Relaxed structures: ZrTiAs2Se2

The Ti and Zr atoms of ZrTiAs2Se2 were arranged in different patterns on the sites that they share. All patterns used one cell of 12 atoms with 4 of these sites, and the atoms and the lattice relaxed.

ZrTiAs2Se2 (C2/c), relaxed in PBEsol (Quantum ESPRESSO):
{"group": "C2/c", "cell": {"a": 6.246, "b": 12.359, "c": 6.223, "beta": 110.97}, "sites": [["As", "8f", 0.1217, 0.2517, 0.1308], ["Se", "8f", 0.235, 0.0421, 0.4956], ["Ti", "4e", 0, 0.1208, 0.75], ["Zr", "4e", 0, 0.3834, 0.75]]}

ZrTiAs2Se2 (C2/m), relaxed in PBEsol (Quantum ESPRESSO):
{"group": "C2/m", "cell": {"a": 6.215, "b": 12.365, "c": 6.247, "beta": 111.01}, "sites": [["As", "4i", 0.1117, 0, 0.371], ["As", "4i", 0.1283, 0.5, 0.8863], ["Se", "8j", 0.2452, 0.2919, 0.2365], ["Ti", "4g", 0, 0.1297, 0], ["Zr", "4h", 0, 0.3674, 0.5]]}
